Relaxed structures: GaSe

Films of GaSe with (10-10) faces were cut to different thicknesses. Each has the bulk's composition, and bare surfaces. The in-plane lattice was held at the bulk's, and all atoms relaxed.

GaSe (P63/mmc), relaxed in PBE (GPAW):
{"group": "P6_3/mmc", "cell": {"a": 3.827, "c": 6.756}, "sites": [["Ga", "2a", 0, 0, 0], ["Se", "2c", "1/3", "2/3", 0.25]]}

The (10-10) surface of GaSe (P63/mmc), 6.5 Å film, relaxed in PBE (GPAW):
8
Lattice="3.8269 0 0 0 6.7556 0 0 0 18.4323" pbc="T T F"
Se 0 1.689 6.606
Ga 1.913 0.199 7.747
Ga 1.913 3.179 7.747
Se 0 5.067 8.404
Se 1.913 1.689 10.028
Ga 0 3.576 10.685
Ga 0 6.557 10.685
Se 1.913 5.067 11.827

The (10-10) surface of GaSe (P63/mmc), 9.8 Å film, relaxed in PBE (GPAW):
12
Lattice="3.8269 0 0 0 6.7556 0 0 0 21.6917" pbc="T T F"
Se 0 1.689 6.498
Ga 1.913 0.162 7.633
Ga 1.913 3.216 7.633
Se 0 5.067 8.355
Se 1.913 1.689 9.8
Ga 0 0 10.846
Ga 0 3.378 10.846
Se 1.913 5.067 11.892
Se 0 1.689 13.337
Ga 1.913 3.54 14.059
Ga 1.913 6.593 14.059
Se 0 5.067 15.194

The (10-10) surface of GaSe (P63/mmc), 13.0 Å film, relaxed in PBE (GPAW):
16
Lattice="3.8269 0 0 0 6.7556 0 0 0 24.9511" pbc="T T F"
Se 0 1.689 6.47
Ga 1.913 0.167 7.611
Ga 1.913 3.211 7.611
Se 0 5.067 8.421
Se 1.913 1.689 9.792
Ga 0 3.414 10.803
Ga 0 6.72 10.803
Se 1.913 5.067 11.909
Se 0 1.689 13.042
Ga 1.913 0.036 14.148
Ga 1.913 3.342 14.148
Se 0 5.067 15.159
Se 1.913 1.689 16.53
Ga 0 3.544 17.341
Ga 0 6.589 17.341
Se 1.913 5.067 18.482

The (10-10) surface of GaSe (P63/mmc), 16.3 Å film, relaxed in PBE (GPAW):
20
Lattice="3.8269 0 0 0 6.7556 0 0 0 28.2105" pbc="T T F"
Se 0 1.689 6.448
Ga 1.913 0.166 7.587
Ga 1.913 3.212 7.587
Se 0 5.067 8.33
Se 1.913 1.689 9.754
Ga 0 3.403 10.787
Ga 0 6.73 10.787
Se 1.913 5.067 11.921
Se 0 1.689 13.045
Ga 1.913 0 14.105
Ga 1.913 3.378 14.105
Se 0 5.067 15.166
Se 1.913 1.689 16.289
Ga 0 0.026 17.424
Ga 0 3.352 17.424
Se 1.913 5.067 18.456
Se 0 1.689 19.881
Ga 1.913 3.544 20.624
Ga 1.913 6.59 20.624
Se 0 5.067 21.763
